Computed properties of Zr2MoW3N6 (Cm)

Zr2MoW3N6 was derived from ZrMo2N3 (Cmc21; itself made from MoN by substitution) by replacing 75% of the Mo by W in an ordered pattern.

We optimised the atoms and lattice with plane-wave r2SCAN in VASP, keeping the symmetry. For comparison we relaxed it with PBEsol (VASP) and the machine-learned potential PET-MAD-S 1.6.

Computing times, on virtual CPUs of a shared Intel Xeon server
Method | k-points | One run
r2SCAN (VASP) | 10×5×10 | 3.8 min on 8 CPUs
PBEsol (VASP) | 10×5×10 | 4 min on 4 CPUs
PET-MAD-S 1.6 | n/a | under 1 s on 1 CPU
One run is the wall time to compute the 12-atom cell from scratch, at fixed geometry with those k-points, plus any analysis of its bands, orbitals and charges, which differs between methods.

The density of states is a broadened average over interpolated bands, and can be 20% or more from the value at the Fermi level itself.

Method | Formation energy (eV/atom) | Volume per atom (Å³) | Bulk modulus (GPa) | Density of states within 0.4 eV of E_F (states/eV per atom)
r2SCAN | −0.764 | 10.80 | n/a | 0.27
PBEsol | −0.851 | 10.58 | n/a | 0.29
PET-MAD-S 1.6 | −0.758 | 10.80 | 283 | n/a

It has no band gap in r2SCAN, and the states at the Fermi level are mainly W d and Zr d.

At 0 K, PET-MAD-S 1.6 finds it unstable, with imaginary vibration in a supercell of 24 atoms (down to 158i cm⁻¹).

data_Zr2MoW3N6
_symmetry_space_group_name_H-M 'Cm'
_symmetry_Int_Tables_number 8
_cell_length_a 15.047
_cell_length_b 2.956
_cell_length_c 5.829
_cell_angle_alpha 90
_cell_angle_beta 90.18
_cell_angle_gamma 90
loop_
_atom_site_label
_atom_site_fract_x
_atom_site_fract_y
_atom_site_fract_z
N1 0.6113 0 0.2492
N2 0.0516 0 0.7439
N3 0.9495 0 0.252
N4 0.3882 0 0.7463
N5 0.2802 0 0.2498
N6 0.7191 0 0.7583
Zr1 0.1684 0 0.5007
Zr2 0.834 0 0.9998
W1 0.1587 0 0.9997
W2 0.4934 0 0.5007
Mo1 0.5054 0 0.0005
W3 0.8402 0 0.4989